Computed properties of Mo3SnS8 (Pmm2)

The starting structure is that of MoS2 (P6_3/mmc), with 1/4 of the Mo replaced by Sn in one ordered arrangement.

Method
We optimised the atoms and lattice with plane-wave PBE+D3(BJ) in VASP, keeping the symmetry.

Computing times, on virtual CPUs of a shared server
Method | k-points | One run
PBE+D3(BJ) (VASP) | 10×3×6 | 3.1 min on 2 CPUs
r2SCAN+rVV10 (VASP) | 10×3×6 | 3.5 min on 12 CPUs
One run is the wall time to compute the 12-atom cell from scratch, at fixed geometry with those k-points, plus any analysis of its bands, orbitals and charges, which differs between methods.

A machine-learned potential finds that this structure, once disturbed, distorts and gains at least 11 meV per atom. The density of states is a broadened average over interpolated bands, and can be 20% or more from the value at the Fermi level itself. The formation energy's elemental references include the S8 molecule. The k-mesh alone can make changes of about 3% in the density of states, so its trend here is hardly resolved. A review of the runs doubts the density of states from PBE+D3(BJ) (VASP) and r2SCAN+rVV10 (VASP), as the average over energy may be far from the value at the Fermi level itself, and can even change the other way.

Structure
The crystal is orthorhombic (Pmm2). Its primitive cell in extended XYZ format, in Å:
12
Lattice="0 3.2251 0 0 0 11.8991 5.7942 0 0" pbc="T T T"
S 1.798 1.613 1.583
S 0.961 0 4.431
S 1.798 1.613 10.316
S 0.961 0 7.468
S 4.975 0 1.598
S 3.857 1.613 4.428
S 4.975 0 10.301
S 3.857 1.613 7.471
Mo 1.936 1.613 5.95
Mo 0.983 0 0
Mo 4.834 0 5.95
Sn 3.829 1.613 0

Properties
Method | Formation energy (eV/atom) | Volume per atom (Å³) | Density of states within 0.4 eV of E_F (states/eV per atom)
PBE+D3(BJ) | −0.665 | 18.53 | 0.22

It has no band gap in PBE+D3(BJ), and the states at the Fermi level are mainly Mo d and S p.